Monoclinic BiFe7O12 from first principles

The starting structure is that of BiMn7O12 (Cm), with Mn replaced by Fe.

Method
VASP relaxed the atoms and the lattice in PBE+U, with PBE PAW potentials (O, Fe_pv, Bi), a 520 eV cutoff, Gaussian smearing of 0.05 eV, U = 5.3 eV on Fe d and 4×4×4 k-points along the computed cell's own vectors. r2SCAN was run once at that geometry, with no U, from the same starting spins. The spins are collinear and spin–orbit coupling is left out, so no moment has an orbital part. An atom's moment is the part within a sphere round it, so the atoms' moments needn't add up to the cell's. In a test, such moments on V to Ni lay typically 0.2 to 0.4 μB from measured ordered moments. In a test, a search of spin orders like the one below ended with antiparallel spins for three in four known antiferromagnets, and with parallel ones for seven in eight ferromagnets.

Computing times, on virtual CPUs of a shared Intel Xeon server
Method | k-points | Work | Runs | Total CPU time
PBE+U (VASP) | 4×4×4 | 1 cell of 20 atoms, relaxed | 6 | 2.6 h
r2SCAN (VASP) | 4×4×4 | 1 cell of 20 atoms, fixed geometry | 1 | 67 min
A total includes any relaxation, mostly from another method's geometry, and further runs for band edges, spin states, other properties or references, whose cells and meshes can differ.

A machine-learned potential finds that the relaxed structure, once disturbed, distorts and gains about 9 meV per atom or more. The PBE+U formation energy is against the pure elements, each relaxed by the same method but with no U on Fe. It includes the fitted corrections of Wang et al. (2021) that the Materials Project uses: −0.687 eV for each O and −2.256 eV for each Fe. In a test on known compounds, such values lay typically 0.05 eV per atom from measured enthalpies, and over 0.18 in one case of ten. It doesn't show whether the crystal is stable against other compounds.

Structure
The crystal is monoclinic, Cm (No. 8), with a = 10.657 Å, b = 7.626 Å, c = 7.544 Å, β = 134.5°. These and the sites are of the conventional cell, and the computed one has 20 atoms.

Element | Site | Position | Spin moment in PBE+U (μB) | Spin moment in r2SCAN (μB)
O | 2a | 0.8471, 0, 0.5334 | −0.06 | −0.07
O | 2a | 0.2159, 0, 0.8773 | 0.29 | 0.36
O | 2a | 0.1860, 0, 0.4852 | 0.02 | 0.04
O | 2a | 0.8419, 0, 0.1391 | 0.22 | 0.28
O | 4b | 0.4974, 0.1722, 0.8004 | 0.01 | 0.01
O | 4b | 0.3000, 0.1731, 0.2980 | −0.04 | −0.03
O | 4b | 0.0058, 0.3000, 0.1682 | 0.09 | 0.12
O | 4b | 0.1765, 0.3162, 0.6772 | −0.05 | −0.08
Fe | 2a | 0.0148, 0, 0.5114 | 4.27 | 4.04
Fe | 2a | 0.4451, 0, 0.9491 | 4.26 | 4.05
Fe | 2a | 0.4938, 0, 0.5655 | −4.26 | −4.06
Fe | 4b | 0.2511, 0.2720, 0.5040 | −4.24 | −3.98
Fe | 4b | 0.2538, 0.2525, 0.0061 | 4.27 | 4.06
Bi | 2a | 0.0347, 0, 0.0731 | 0.02 | 0.02

Results
Net spin moment of the 20-atom cell: PBE+U gives 5.00 μB, r2SCAN gives 5.00 μB
Formation energy: PBE+U gives −1.600 eV/atom
Volume: PBE+U gives 10.93 Å³ per atom

In PBE+U the state given has antiparallel spins that don't cancel, and a gap at the computed k-points. Its spins started with sizes of 5 μB on Fe. The crystal was first relaxed from a start with parallel spins, and two other patterns of signs were then tried at that geometry. The lower lay 122 meV per atom of Fe below the first state, so it was relaxed in its turn and is the one given. The first had parallel spins, with a net moment of 35.00 μB for this cell. An order that wasn't tried may lie lower. The relaxation kept the symmetry of the atoms and their starting spins. Any distortions of under 0.02 Å were then averaged out.